Relaxed structures: La2Pd2PBiO2

Hydrostatic pressure was applied to La2Pd2PBiO2. The atoms and the lattice relaxed at each pressure.

La2Pd2PBiO2 (P4mm), relaxed in r2SCAN:
{"group": "P4mm", "cell": {"a": 4.234, "c": 8.833}, "sites": [["Bi", "1a", 0, 0, 0.4777], ["La", "1a", 0, 0, 0.9918], ["La", "1b", 0.5, 0.5, 0.2513], ["O", "2c", 0, 0.5, 0.1289], ["P", "1b", 0.5, 0.5, 0.7982], ["Pd", "2c", 0, 0.5, 0.6761]]}

La2Pd2PBiO2 (P4mm), relaxed in r2SCAN+D3(BJ)-ATM:
{"group": "P4mm", "cell": {"a": 4.225, "c": 8.747}, "sites": [["Bi", "1a", 0, 0, 0.4756], ["La", "1a", 0, 0, 0.9918], ["La", "1b", 0.5, 0.5, 0.2534], ["O", "2c", 0, 0.5, 0.1296], ["P", "1b", 0.5, 0.5, 0.7986], ["Pd", "2c", 0, 0.5, 0.6752]]}

La2Pd2PBiO2 (P4mm), relaxed in HSE12s:
{"group": "P4mm", "cell": {"a": 4.248, "c": 8.701}, "sites": [["Bi", "1a", 0, 0, 0.4816], ["La", "1a", 0, 0, 0.9927], ["La", "1b", 0.5, 0.5, 0.2506], ["O", "2c", 0, 0.5, 0.1295], ["P", "1b", 0.5, 0.5, 0.794], ["Pd", "2c", 0, 0.5, 0.6756]]}

La2Pd2PBiO2 (P4mm), at 2.5 GPa, relaxed in r2SCAN:
{"group": "P4mm", "cell": {"a": 4.218, "c": 8.625}, "sites": [["Bi", "1a", 0, 0, 0.4727], ["La", "1a", 0, 0, 0.9922], ["La", "1b", 0.5, 0.5, 0.2563], ["O", "2c", 0, 0.5, 0.1307], ["P", "1b", 0.5, 0.5, 0.7988], ["Pd", "2c", 0, 0.5, 0.6737]]}

La2Pd2PBiO2 (P4mm), at 2.5 GPa, relaxed in PBEsol:
{"group": "P4mm", "cell": {"a": 4.186, "c": 8.442}, "sites": [["Bi", "1a", 0, 0, 0.4682], ["La", "1a", 0, 0, 0.9914], ["La", "1b", 0.5, 0.5, 0.2581], ["O", "2c", 0, 0.5, 0.1314], ["P", "1b", 0.5, 0.5, 0.8017], ["Pd", "2c", 0, 0.5, 0.6734]]}

La2Pd2PBiO2 (P4mm), at 2.5 GPa, relaxed in r2SCAN+D3(BJ)-ATM:
{"group": "P4mm", "cell": {"a": 4.209, "c": 8.555}, "sites": [["Bi", "1a", 0, 0, 0.4712], ["La", "1a", 0, 0, 0.992], ["La", "1b", 0.5, 0.5, 0.2577], ["O", "2c", 0, 0.5, 0.1311], ["P", "1b", 0.5, 0.5, 0.7995], ["Pd", "2c", 0, 0.5, 0.6732]]}

La2Pd2PBiO2 (P4mm), at 2.5 GPa, relaxed in HSE06:
{"group": "P4mm", "cell": {"a": 4.227, "c": 8.519}, "sites": [["Bi", "1a", 0, 0, 0.4753], ["La", "1a", 0, 0, 0.9925], ["La", "1b", 0.5, 0.5, 0.2558], ["O", "2c", 0, 0.5, 0.1313], ["P", "1b", 0.5, 0.5, 0.7969], ["Pd", "2c", 0, 0.5, 0.6729]]}

La2Pd2PBiO2 (P4mm), at 2.5 GPa, relaxed in HSE12s:
{"group": "P4mm", "cell": {"a": 4.227, "c": 8.516}, "sites": [["Bi", "1a", 0, 0, 0.4767], ["La", "1a", 0, 0, 0.9929], ["La", "1b", 0.5, 0.5, 0.2552], ["O", "2c", 0, 0.5, 0.1311], ["P", "1b", 0.5, 0.5, 0.7956], ["Pd", "2c", 0, 0.5, 0.6732]]}

La2Pd2PBiO2 (P4mm), at 5 GPa, relaxed in r2SCAN:
{"group": "P4mm", "cell": {"a": 4.202, "c": 8.459}, "sites": [["Bi", "1a", 0, 0, 0.4691], ["La", "1a", 0, 0, 0.9921], ["La", "1b", 0.5, 0.5, 0.2597], ["O", "2c", 0, 0.5, 0.1319], ["P", "1b", 0.5, 0.5, 0.7999], ["Pd", "2c", 0, 0.5, 0.6722]]}

La2Pd2PBiO2 (P4mm), at 5 GPa, relaxed in PBEsol:
{"group": "P4mm", "cell": {"a": 4.172, "c": 8.281}, "sites": [["Bi", "1a", 0, 0, 0.4646], ["La", "1a", 0, 0, 0.9911], ["La", "1b", 0.5, 0.5, 0.2612], ["O", "2c", 0, 0.5, 0.1325], ["P", "1b", 0.5, 0.5, 0.8031], ["Pd", "2c", 0, 0.5, 0.672]]}

La2Pd2PBiO2 (P4mm), at 5 GPa, relaxed in r2SCAN+D3(BJ)-ATM:
{"group": "P4mm", "cell": {"a": 4.194, "c": 8.397}, "sites": [["Bi", "1a", 0, 0, 0.4679], ["La", "1a", 0, 0, 0.9918], ["La", "1b", 0.5, 0.5, 0.2608], ["O", "2c", 0, 0.5, 0.1322], ["P", "1b", 0.5, 0.5, 0.8006], ["Pd", "2c", 0, 0.5, 0.6718]]}

La2Pd2PBiO2 (P4mm), at 5 GPa, relaxed in HSE06:
{"group": "P4mm", "cell": {"a": 4.209, "c": 8.364}, "sites": [["Bi", "1a", 0, 0, 0.4717], ["La", "1a", 0, 0, 0.9923], ["La", "1b", 0.5, 0.5, 0.2589], ["O", "2c", 0, 0.5, 0.1324], ["P", "1b", 0.5, 0.5, 0.7984], ["Pd", "2c", 0, 0.5, 0.6714]]}

La2Pd2PBiO2 (P4mm), at 5 GPa, relaxed in HSE12s:
{"group": "P4mm", "cell": {"a": 4.209, "c": 8.362}, "sites": [["Bi", "1a", 0, 0, 0.4731], ["La", "1a", 0, 0, 0.9927], ["La", "1b", 0.5, 0.5, 0.2584], ["O", "2c", 0, 0.5, 0.1323], ["P", "1b", 0.5, 0.5, 0.7971], ["Pd", "2c", 0, 0.5, 0.6716]]}

La2Pd2PBiO2 (P4mm), at 10 GPa, relaxed in r2SCAN:
{"group": "P4mm", "cell": {"a": 4.176, "c": 8.188}, "sites": [["Bi", "1a", 0, 0, 0.4637], ["La", "1a", 0, 0, 0.9913], ["La", "1b", 0.5, 0.5, 0.2643], ["O", "2c", 0, 0.5, 0.1334], ["P", "1b", 0.5, 0.5, 0.8023], ["Pd", "2c", 0, 0.5, 0.6703]]}

La2Pd2PBiO2 (P4mm), at 10 GPa, relaxed in PBEsol:
{"group": "P4mm", "cell": {"a": 4.149, "c": 8.017}, "sites": [["Bi", "1a", 0, 0, 0.4592], ["La", "1a", 0, 0, 0.9903], ["La", "1b", 0.5, 0.5, 0.2655], ["O", "2c", 0, 0.5, 0.134], ["P", "1b", 0.5, 0.5, 0.8058], ["Pd", "2c", 0, 0.5, 0.6701]]}

La2Pd2PBiO2 (P4mm), at 10 GPa, relaxed in r2SCAN+D3(BJ)-ATM:
{"group": "P4mm", "cell": {"a": 4.169, "c": 8.136}, "sites": [["Bi", "1a", 0, 0, 0.4627], ["La", "1a", 0, 0, 0.9909], ["La", "1b", 0.5, 0.5, 0.265], ["O", "2c", 0, 0.5, 0.1336], ["P", "1b", 0.5, 0.5, 0.8031], ["Pd", "2c", 0, 0.5, 0.6701]]}

La2Pd2PBiO2 (P4mm), at 10 GPa, relaxed in HSE06:
{"group": "P4mm", "cell": {"a": 4.18, "c": 8.11}, "sites": [["Bi", "1a", 0, 0, 0.4661], ["La", "1a", 0, 0, 0.9915], ["La", "1b", 0.5, 0.5, 0.2633], ["O", "2c", 0, 0.5, 0.1339], ["P", "1b", 0.5, 0.5, 0.8012], ["Pd", "2c", 0, 0.5, 0.6695]]}

La2Pd2PBiO2 (P4mm), at 10 GPa, relaxed in HSE12s:
{"group": "P4mm", "cell": {"a": 4.179, "c": 8.112}, "sites": [["Bi", "1a", 0, 0, 0.4676], ["La", "1a", 0, 0, 0.9919], ["La", "1b", 0.5, 0.5, 0.2629], ["O", "2c", 0, 0.5, 0.1338], ["P", "1b", 0.5, 0.5, 0.7999], ["Pd", "2c", 0, 0.5, 0.6696]]}
